Relaxed structures: LiAg2

Biaxial strain was applied to LiAg2 in the (001) plane. Positive strain is tensile. The atoms and the rest of the lattice relaxed, so that the only stress is the imposed one.

LiAg2 (Fd-3m), -2% biaxial strain in the (001) plane, relaxed in PBE (VASP):
{"group": "I4_1/amd", "origin": 2, "cell": {"a": 5.41, "c": 7.994}, "sites": [["Ag", "8d", 0, 0, 0.5], ["Li", "4a", 0, 0.25, 0.875]]}

LiAg2 (Fd-3m), -1% biaxial strain in the (001) plane, relaxed in PBE (VASP):
{"group": "I4_1/amd", "origin": 2, "cell": {"a": 5.465, "c": 7.902}, "sites": [["Ag", "8d", 0, 0, 0.5], ["Li", "4a", 0, 0.25, 0.875]]}

LiAg2 (Fd-3m), +1% biaxial strain in the (001) plane, relaxed in PBE (VASP):
{"group": "I4_1/amd", "origin": 2, "cell": {"a": 5.575, "c": 7.711}, "sites": [["Ag", "8d", 0, 0, 0.5], ["Li", "4a", 0, 0.25, 0.875]]}

LiAg2 (Fd-3m), +2% biaxial strain in the (001) plane, relaxed in PBE (VASP):
{"group": "I4_1/amd", "origin": 2, "cell": {"a": 5.63, "c": 7.619}, "sites": [["Ag", "8d", 0, 0, 0.5], ["Li", "4a", 0, 0.25, 0.875]]}

LiAg2 (Fd-3m), +2% biaxial strain in the (001) plane, other dimensions held, relaxed in PBE (VASP):
{"group": "I4_1/amd", "origin": 2, "cell": {"a": 5.63, "c": 7.806}, "sites": [["Ag", "8d", 0, 0, 0.5], ["Li", "4a", 0, 0.25, 0.875]]}
